Relaxed structures: Sr2Ta2O7

In Sr2Ta2O7, a fraction x of the Ta atoms was replaced by Nb. Every composition used one cell of 22 atoms with 4 of these sites, and the atoms and the lattice relaxed.

Sr2Ta2O7 (Cmcm), relaxed in r2SCAN (VASP):
{"group": "Cmcm", "cell": {"a": 3.964, "b": 27.372, "c": 5.713}, "sites": [["O", "4a", 0, 0, 0], ["O", "4c", 0, 0.3507, 0.25], ["O", "4c", 0, 0.453, 0.75], ["O", "8f", 0, 0.0992, 0.5081], ["O", "8f", 0, 0.2063, 0.5118], ["Sr", "4c", 0, 0.2864, 0.75], ["Sr", "4c", 0, 0.4466, 0.25], ["Ta", "4c", 0, 0.0549, 0.25], ["Ta", "4c", 0, 0.1596, 0.75]]}

Sr2Ta2O7 (Cmcm), relaxed in PBEsol (VASP):
{"group": "Cmcm", "cell": {"a": 3.952, "b": 27.303, "c": 5.687}, "sites": [["O", "4a", 0, 0, 0], ["O", "4c", 0, 0.3509, 0.25], ["O", "4c", 0, 0.4533, 0.75], ["O", "8f", 0, 0.0992, 0.5091], ["O", "8f", 0, 0.2065, 0.5105], ["Sr", "4c", 0, 0.2853, 0.75], ["Sr", "4c", 0, 0.4464, 0.25], ["Ta", "4c", 0, 0.0547, 0.25], ["Ta", "4c", 0, 0.1594, 0.75]]}

Sr4Ta3NbO14 (Amm2), relaxed in PBEsol (VASP):
{"group": "Amm2", "cell": {"a": 5.686, "b": 3.954, "c": 27.232}, "sites": [["Nb", "2b", 0.5, 0, 0.1603], ["O", "2a", 0, 0, 0.3504], ["O", "2a", 0, 0, 0.5467], ["O", "2b", 0.5, 0, 0.4529], ["O", "2b", 0.5, 0, 0.6498], ["O", "4c", 0.2395, 0, 0.793], ["O", "4c", 0.2412, 0, 0.9003], ["O", "4c", 0.2498, 0, 0.9997], ["O", "4c", 0.2589, 0, 0.0993], ["O", "4c", 0.2609, 0, 0.2067], ["Sr", "2a", 0, 0, 0.4464], ["Sr", "2a", 0, 0, 0.7143], ["Sr", "2b", 0.5, 0, 0.2864], ["Sr", "2b", 0.5, 0, 0.5543], ["Ta", "2a", 0, 0, 0.0549], ["Ta", "2a", 0, 0, 0.8404], ["Ta", "2b", 0.5, 0, 0.9453]]}

Sr2TaNbO7 (Amm2), relaxed in PBEsol (VASP):
{"group": "Amm2", "cell": {"a": 5.685, "b": 3.952, "c": 27.217}, "sites": [["Nb", "2a", 0, 0, 0.0551], ["Nb", "2a", 0, 0, 0.8399], ["O", "2a", 0, 0, 0.3502], ["O", "2a", 0, 0, 0.5469], ["O", "2b", 0.5, 0, 0.4532], ["O", "2b", 0.5, 0, 0.6493], ["O", "4c", 0.239, 0, 0.7933], ["O", "4c", 0.2409, 0, 0.9006], ["O", "4c", 0.2508, 0, 0.0003], ["O", "4c", 0.258, 0, 0.0995], ["O", "4c", 0.2605, 0, 0.2069], ["Sr", "2a", 0, 0, 0.4462], ["Sr", "2a", 0, 0, 0.714], ["Sr", "2b", 0.5, 0, 0.2861], ["Sr", "2b", 0.5, 0, 0.5528], ["Ta", "2b", 0.5, 0, 0.1597], ["Ta", "2b", 0.5, 0, 0.9452]]}

Sr4TaNb3O14 (Amm2), unstable to distortion according to a learned potential, relaxed in PBEsol (VASP):
{"group": "Amm2", "cell": {"a": 5.684, "b": 3.954, "c": 27.139}, "sites": [["Nb", "2a", 0, 0, 0.0553], ["Nb", "2a", 0, 0, 0.8396], ["Nb", "2b", 0.5, 0, 0.1606], ["O", "2a", 0, 0, 0.3497], ["O", "2a", 0, 0, 0.5469], ["O", "2b", 0.5, 0, 0.4529], ["O", "2b", 0.5, 0, 0.65], ["O", "4c", 0.239, 0, 0.7928], ["O", "4c", 0.2412, 0, 0.9001], ["O", "4c", 0.2507, 0, 0], ["O", "4c", 0.2577, 0, 0.0996], ["O", "4c", 0.2609, 0, 0.2071], ["Sr", "2a", 0, 0, 0.4463], ["Sr", "2a", 0, 0, 0.7135], ["Sr", "2b", 0.5, 0, 0.2873], ["Sr", "2b", 0.5, 0, 0.5534], ["Ta", "2b", 0.5, 0, 0.9451]]}

Sr2Nb2O7 (Cmcm), unstable to distortion according to a learned potential, relaxed in r2SCAN (VASP):
{"group": "Cmcm", "cell": {"a": 3.969, "b": 27.202, "c": 5.711}, "sites": [["Nb", "4c", 0, 0.0556, 0.25], ["Nb", "4c", 0, 0.1608, 0.75], ["O", "4a", 0, 0, 0], ["O", "4c", 0, 0.3496, 0.25], ["O", "4c", 0, 0.4527, 0.75], ["O", "8f", 0, 0.0998, 0.5069], ["O", "8f", 0, 0.2071, 0.512], ["Sr", "4c", 0, 0.2882, 0.75], ["Sr", "4c", 0, 0.4473, 0.25]]}

Sr2Nb2O7 (Cmcm), unstable to distortion according to a learned potential, relaxed in PBEsol (VASP):
{"group": "Cmcm", "cell": {"a": 3.951, "b": 27.125, "c": 5.682}, "sites": [["Nb", "4c", 0, 0.0553, 0.25], ["Nb", "4c", 0, 0.1604, 0.75], ["O", "4a", 0, 0, 0], ["O", "4c", 0, 0.35, 0.25], ["O", "4c", 0, 0.453, 0.75], ["O", "8f", 0, 0.0997, 0.5079], ["O", "8f", 0, 0.2072, 0.5109], ["Sr", "4c", 0, 0.2869, 0.75], ["Sr", "4c", 0, 0.4471, 0.25]]}
